Relaxed structures: WCuAl

Films of WCuAl were cut with (0001) or (11-20) faces. Each has the bulk's composition, and bare surfaces. Indices refer to the conventional cell of the ordered crystal (P3112). The in-plane lattice was held at the bulk's, and all atoms relaxed.

WCuAl (P3112), relaxed in r2SCAN+SOC:
{"group": "P3_112", "cell": {"a": 4.811, "c": 6.379}, "sites": [["Al", "3b", 0.2127, 0.4255, "1/6"], ["Cu", "3b", 0.2123, 0.1062, 0.5], ["W", "3b", 0.5556, 0.1113, "1/6"]]}

The (0001) surface of WCuAl (P3112), 10.6 Å film, relaxed in r2SCAN+SOC:
15
Lattice="4.811 0 0 -2.4055 4.1664 0 0 0 21.4907" pbc="T T F"
Al -0.808 3.296 6.285
Cu 4.053 0.5 6.464
W 1.656 1.873 6.649
W 2.33 0.503 8.602
Al -0.117 1.827 8.551
Cu 2.382 3.339 8.649
Cu 0.757 0.437 10.745
W 3.183 1.838 10.745
Al 0.83 3.257 10.745
Cu 4.082 0.394 12.841
W 1.601 1.766 12.888
Al -0.881 3.152 12.94
W 2.45 0.497 14.842
Cu 2.46 3.259 15.027
Al 0.045 1.818 15.206

The (11-20) surface of WCuAl (P3112), 8.8 Å film, relaxed in r2SCAN:
33
Lattice="6.3756 0 0 0 8.3352 0 0 0 21.0519" pbc="T T F"
Cu 3.25 7.918 6.637
Al 3.146 4.901 6.677
W 3.225 2.169 6.788
Al 5.384 0.926 7.224
Cu 5.28 3.801 7.432
W 5.283 6.53 7.399
Al 1.1 2.426 8.126
Cu 1.028 5.07 8.063
W 1.081 7.87 8.062
W 3.189 6.436 8.919
Al 3.181 0.868 9.041
Cu 3.152 3.723 8.966
W 5.315 2.33 9.7
Al 5.324 5.089 9.673
Cu 5.325 7.918 9.754
Cu 1.063 0.898 10.526
W 1.063 3.722 10.526
Al 1.063 6.65 10.526
Cu 3.176 7.918 11.298
W 3.186 2.33 11.352
Al 3.176 5.089 11.379
Al 5.32 0.868 12.011
Cu 5.349 3.723 12.086
W 5.312 6.436 12.133
Al 1.025 2.426 12.926
Cu 1.097 5.07 12.989
W 1.044 7.87 12.99
Cu 3.221 3.801 13.62
W 3.218 6.53 13.653
Al 3.117 0.926 13.828
W 5.276 2.169 14.264
Al 5.355 4.901 14.375
Cu 5.251 7.918 14.415

The (11-20) surface of WCuAl (P3112), 8.8 Å film, relaxed in PBEsol:
33
Lattice="6.3678 0 0 0 8.2992 0 0 0 21.0519" pbc="T T F"
Al 3.14 4.918 6.679
Cu 3.256 7.902 6.678
W 3.259 2.19 6.838
Al 5.402 0.906 7.185
Cu 5.286 3.789 7.419
W 5.296 6.491 7.428
Al 1.087 2.42 8.102
Cu 1.04 5.045 8.084
W 1.081 7.824 8.078
W 3.199 6.41 8.934
Cu 3.146 3.72 8.99
Al 3.164 0.865 9.06
W 5.292 2.303 9.679
Al 5.325 5.046 9.68
Cu 5.324 7.88 9.754
Cu 1.061 0.896 10.526
W 1.061 3.667 10.526
Al 1.061 6.602 10.526
Cu 3.167 7.88 11.298
W 3.198 2.303 11.373
Al 3.166 5.046 11.372
Al 5.327 0.865 11.992
Cu 5.344 3.72 12.062
W 5.292 6.41 12.118
Al 1.036 2.42 12.95
Cu 1.083 5.045 12.967
W 1.042 7.824 12.974
Cu 3.205 3.789 13.632
W 3.195 6.491 13.624
Al 3.088 0.906 13.867
W 5.232 2.19 14.214
Al 5.35 4.918 14.373
Cu 5.234 7.902 14.374

The (11-20) surface of WCuAl (P3112), 8.8 Å film, relaxed in r2SCAN+SOC:
33
Lattice="6.379 0 0 0 8.3328 0 0 0 21.0519" pbc="T T F"
Cu 3.263 7.913 6.637
Al 3.156 4.899 6.681
W 3.234 2.168 6.797
Al 5.396 0.921 7.218
Cu 5.292 3.802 7.432
W 5.29 6.525 7.403
Al 1.102 2.427 8.129
Cu 1.034 5.074 8.063
W 1.096 7.876 8.059
W 3.194 6.434 8.927
Al 3.188 0.864 9.049
Cu 3.155 3.723 8.974
W 5.317 2.327 9.694
Al 5.327 5.083 9.674
Cu 5.334 7.916 9.749
Cu 1.063 0.9 10.526
W 1.063 3.725 10.526
Al 1.063 6.649 10.526
Cu 3.171 7.916 11.303
W 3.188 2.327 11.358
Al 3.178 5.083 11.378
Al 5.317 0.864 12.002
Cu 5.351 3.723 12.078
W 5.311 6.434 12.125
Al 1.024 2.427 12.923
Cu 1.092 5.074 12.988
W 1.03 7.876 12.992
Cu 3.214 3.802 13.62
W 3.215 6.525 13.649
Al 3.109 0.921 13.834
W 5.272 2.168 14.255
Al 5.349 4.899 14.371
Cu 5.242 7.913 14.415
